Relaxed structures: Zr2CSe

One point defect at a time was put into Zr2CSe: C vacancy; Se-on-C antisite; N interstitial. The perfect cell has 28 atoms. Its lattice was held, and the atoms relaxed.

A neutral C vacancy in Zr2CSe (R-3m), 28-atom cell, relaxed in PBEsol (Quantum ESPRESSO):
{"group": "R-3", "cell": {"a": 9.135, "c": 18.782}, "sites": [["C", "18f", 0.0457, 0.8105, 0.6663], ["Se", "3b", 0, 0, 0.5], ["Se", "18f", 0.0477, 0.811, 0.1672], ["Zr", "6c", 0, 0, 0.2713], ["Zr", "18f", 0.0458, 0.8063, 0.3963], ["Zr", "18f", 0.0481, 0.8042, 0.9355]]}

A neutral Se-on-C antisite in Zr2CSe (R-3m), 28-atom cell, relaxed in PBEsol (Quantum ESPRESSO):
{"group": "R-3", "cell": {"a": 9.135, "c": 18.782}, "sites": [["C", "18f", 0.0441, 0.8111, 0.666], ["Se", "3a", 0, 0, 0], ["Se", "3b", 0, 0, 0.5], ["Se", "18f", 0.0531, 0.8182, 0.1643], ["Zr", "6c", 0, 0, 0.2711], ["Zr", "18f", 0.0483, 0.8107, 0.3972], ["Zr", "18f", 0.0545, 0.7871, 0.9341]]}

A neutral N interstitial in Zr2CSe (R-3m), 28-atom cell, relaxed in PBEsol (Quantum ESPRESSO):
29
Lattice="-3.4527 -3.9868 -6.2608 5.179 -0.9967 -6.2608 1.7263 -4.9835 6.2608" pbc="T T T"
N 0.414 -5.78 -8.775
Zr 2.006 -4.798 -8.028
Se -3.393 -3.995 -6.256
Se -0.112 -4.043 -6.288
Se 1.753 -7.026 -6.178
Se 3.606 -3.902 -6.17
Zr 1.517 -3.12 -4.424
Zr 0.012 -6.019 -4.283
Zr 3.471 -5.977 -4.285
Zr -1.722 -2.961 -4.282
Zr 1.803 -8.99 -4.245
Zr 5.202 -2.886 -4.189
C 3.119 -2.169 -3.587
C 0.039 -8.014 -3.107
C 3.487 -7.925 -3.067
C -1.675 -4.965 -3.056
C 1.727 -5.008 -3.127
C 5.172 -4.912 -3.094
C -0.013 -1.978 -3.137
Zr 3.406 -3.929 -1.975
Zr 1.748 -1.07 -2.021
Zr -1.675 -6.985 -1.902
Zr 1.741 -6.965 -1.908
Zr 5.202 -6.903 -1.907
Zr 0.037 -3.986 -1.917
Se 0.018 -5.964 0.032
Se 3.456 -5.905 -0.015
Se 1.703 -2.948 0.06
Zr 1.71 -4.946 1.968
